Relaxed structures: Sr2ZrRuO6

The amount of F in Sr2ZrRuO6 was varied, by putting it in place of one O atom (4-fold site) in cells of 20 and 10 atoms. In each cell the atoms and the lattice relaxed.

F substituting for O (4-fold site) in Sr2ZrRuO6 (I4/m), 8.33% F, spin-polarized, relaxed in r2SCAN (VASP):
20
Lattice="-5.6772 0.0084 0 0.0083 -5.6963 0 0 0 8.162" pbc="T T T"
O -4.055 -4.49 0
O -1.167 -4.122 0
Zr -2.838 -2.833 0
O -4.507 -1.584 0
O -1.618 -1.19 0
Ru -5.673 0.002 0
Sr -2.848 -5.652 1.953
Sr -0.013 -2.844 2.008
O -5.648 -0.024 2.028
O -2.825 -2.851 2.074
Zr -0.1 -5.638 4.081
O -1.748 -4.564 4.081
O -4.497 -3.985 4.081
Ru -2.803 -2.897 4.081
O -1.117 -1.758 4.081
F -3.899 -1.079 4.081
O -2.825 -2.851 6.087
O -5.648 -0.024 6.134
Sr -2.848 -5.652 6.209
Sr -0.013 -2.844 6.154

F substituting for O (4-fold site) in Sr2ZrRuO6 (I4/m), 8.33% F, spin-polarized, relaxed in PBEsol (VASP):
20
Lattice="-5.6473 0.0214 0 0.0214 -5.6707 0 0 0 8.0952" pbc="T T T"
O -4.055 -4.457 0
O -1.187 -4.096 0
Zr -2.82 -2.81 0
O -4.457 -1.566 0
O -1.583 -1.179 0
Ru 0 -0.004 0
Sr -2.815 -5.611 1.918
Sr -0.009 -2.835 1.975
O -5.627 -0.005 2.001
O -2.804 -2.832 2.07
Zr -0.08 -5.616 4.048
O -1.73 -4.524 4.048
O -4.451 -3.971 4.048
Ru -2.772 -2.886 4.048
O -1.104 -1.752 4.048
F -3.863 -1.086 4.048
O -2.804 -2.832 6.026
Sr -0.009 -2.835 6.121
O -5.627 -0.005 6.094
Sr -2.815 -5.611 6.177

F substituting for O (4-fold site) in Sr2ZrRuO6 (I4/m), 8.33% F, spin-polarized, relaxed in LDA (SIESTA):
20
Lattice="-5.5882 0.0163 0 0.0163 -5.6078 0 0 0 8.0377" pbc="T T T"
O -4.008 -4.422 0
O -1.169 -4.044 0
Zr -2.791 -2.785 0
O -4.422 -1.564 0
O -1.575 -1.159 0
Ru 0.001 -0.006 0
Sr -2.788 -5.564 1.908
Sr -0.006 -2.809 1.955
O -5.566 -0.011 1.985
O -2.783 -2.796 2.055
Zr -0.081 -5.556 4.019
O -1.737 -4.486 4.019
O -4.425 -3.909 4.019
Ru -2.751 -2.849 4.019
O -1.086 -1.743 4.019
F -3.8 -1.048 4.019
O -2.783 -2.796 5.983
Sr -2.788 -5.564 6.129
Sr -0.006 -2.809 6.083
O -5.566 -0.011 6.053

F substituting for O (4-fold site) in Sr2ZrRuO6 (I4/m), 16.7% F, spin-polarized, relaxed in r2SCAN (VASP):
10
Lattice="5.7165 -0.0693 0 -0.0697 5.7462 0 2.8234 2.8385 4.084" pbc="T T T"
O 1.732 1.093 0
F 4.599 1.697 0
Zr 2.707 2.919 0
O 1.052 3.992 0
O 3.989 4.53 0
Ru -0.03 5.688 0
O 5.699 5.633 2.03
Sr 2.735 5.765 2.001
O 2.876 2.795 2.054
Sr 5.628 2.858 2.083

F substituting for O (4-fold site) in Sr2ZrRuO6 (I4/m), 16.7% F, spin-polarized, relaxed in PBEsol (VASP):
10
Lattice="5.6557 -0.0508 0 -0.0508 5.7097 0 2.8025 2.8294 4.065" pbc="T T T"
O 1.696 1.098 0
F 4.568 1.682 0
Zr 2.693 2.905 0
O 1.055 4 0
O 3.971 4.51 0
Ru -0.008 5.645 0
O 2.85 2.777 2.047
O 5.653 5.606 2.018
Sr 2.722 5.745 1.985
Sr 5.575 2.865 2.08

F substituting for O (4-fold site) in Sr2ZrRuO6 (I4/m), 16.7% F, spin-polarized, relaxed in LDA (SIESTA):
10
Lattice="5.5862 -0.0356 0 -0.0356 5.6367 0 2.7753 2.8005 4.0388" pbc="T T T"
O 1.684 1.079 0
F 4.536 1.699 0
Zr 2.672 2.868 0
O 1.031 3.942 0
O 3.918 4.48 0
Ru 0 5.582 0
O 2.816 2.758 2.037
O 5.592 5.558 2.002
Sr 2.716 5.655 1.978
Sr 5.527 2.819 2.061
